Crystal record: Ru3Si2 (P-3m1)

This crystal was modelled from Ir3Si2 (P-3m1) by replacing Ir by Ru.

Method
r2SCAN: meta-GGA DFT (our DFT code), gave the structure
PBEsol: plane-wave DFT (our DFT code), relaxed for itself

Computing times, on virtual CPUs of a shared AMD EPYC server
Method | k-points | One run
r2SCAN (our DFT code) | 10×10×7 | 28 s on 1 CPU
PBEsol (our DFT code) | 10×10×7 | 16 s on 1 CPU
MS-PBEl (VASP) | 10×10×7 | not given
SCAN (VASP) | 10×10×7 | not given
HSE06 (our DFT code) | 8×8×6 | 54 s on 2 CPUs
One run is the wall time to compute the 5-atom cell from scratch, at fixed geometry with those k-points, plus any analysis of its bands, orbitals and charges, which differs between methods.

The plasma energy is the unscreened one, from the bands' slopes on the Fermi surface, which was sampled on a fine grid of its own, and not on the k-mesh. It is not the plasmon's energy, which is shifted by transitions between bands. Among metals that have been measured, Drude fits to optical data mostly come within 10% of such values for simple and noble metals. They are up to about 40% lower for transition metals and their compounds, and lower still for strongly correlated ones. The mean over directions is a root mean square. The resistivity is only the part that phonons cause in a perfect, ordered crystal, by the Boltzmann equation with harmonic phonons and no thermal expansion. In tests, half of 74 compounds measured 1.1 to 2 times r2SCAN's value, or 1.2 to 2.1 times PBEsol's, in part from their defects. A quarter measured more, carbides often several times as much, and a few about a third less than was computed. With a mean free path under about 3 nm a real metal's resistivity begins to saturate. That is left out, and may be why PBEsol puts titanium's and vanadium's about 25% high. Vanadium's is 60% high in r2SCAN, which makes its coupling too strong. The mean over directions is the inverse of the mean conductivity, and is near a polycrystal's value.

Structure
Trigonal, P-3m1 (No. 164), with a = 3.981 Å, c = 5.043 Å
Si 2d (2/3, 1/3, 0.190)
Ru 1a (0, 0, 0), 2d (1/3, 2/3, 0.329)

Stability
At 0 K, r2SCAN finds no imaginary vibration in a supercell of 160 atoms.

Properties
Property | r2SCAN | PBEsol
Formation energy (eV/atom) | −0.350 | −0.347
Volume per atom (Å³) | 13.84 | 13.72
Resistivity from phonons at 300 K (mean over directions), in μΩ cm | 28.0 | 24.3
Drude plasma energy (mean over directions), in eV | 6.24 | 6.31

It has no band gap in r2SCAN, and the states at the Fermi level are mainly Ru d. It has none in HSE06 either.